Trigonal Zr2TaB6 from first principles

Zr2TaB6 was derived from ZrB2 (P6/mmm) by replacing 33.3% of the Zr by Ta in an ordered pattern.

How was it computed?
Structure relaxed by PBEsol in the program VASP. Relaxed separately: the machine-learned potential PET-OMAD-S.

Computing times, on virtual CPUs of a shared server
Method | k-points | One run
PBEsol (VASP) | 7×7×7 | not given
SCAN (GPAW) | 7×7×7 | 6.2 min on 2 CPUs
PET-OMAD-S | n/a | under 1 s on 1 CPU
One run is the wall time to compute the 9-atom cell from scratch, at fixed geometry with those k-points, plus any analysis of its bands, orbitals and charges, which differs between methods.

The thermal expansion is from quasi-harmonic theory to first order, for the perfect crystal. Against 85 measured crystals, PBEsol's mean coefficient was typically 8% off in insulators and 12% in metals, mostly too low, and one time in ten a quarter off or more. The phonons were computed in supercells, with k-meshes of their own and a smearing of 0.3 eV. The learned potential's expansion is only a rough guide: typically 10% off PBEsol's, and at times a third or more. A metal's electrons add a small part, which the learned potential leaves out. The heat capacity is that of harmonic phonons and any free electrons at the static lattice, with the work of expansion. Against 97 measured crystals, PBEsol's heat capacity was typically 1.5% off, and one time in ten 5% or more.

Where are the atoms?
{"space_group": "R-3m (No. 166, hexagonal axes)", "abc_angstrom": [5.419, 5.419, 10.289], "angles": [90, 90, 120], "sites": [["B", "18g", 0, 0.3347, 0.5], ["Ta", "3a", 0, 0, 0], ["Zr", "6c", 0, 0, 0.3339]]}

What is known of its stability?
At 0 K, PBEsol finds no imaginary vibration at the zone centre. Its PBEsol energy of mixing from ZrB2 and TaB2 in the P6/mmm structure is −14 meV/atom.

What does the calculation predict?
Formation energy (eV/atom): PBEsol gives −0.970, PET-OMAD-S gives −0.981
Volume per atom (Å³): PBEsol gives 9.69, PET-OMAD-S gives 9.66
Mean linear thermal expansion coefficient at 300 K (10⁻⁶/K): PBEsol gives 4.94, PET-OMAD-S gives 6.39
Heat capacity at constant pressure at 300 K (J/(K·mol of atoms)): PBEsol gives 16.2, PET-OMAD-S gives 16.6

It has no band gap in PBEsol, and the states at the Fermi level are mainly Zr d, Ta d and B p.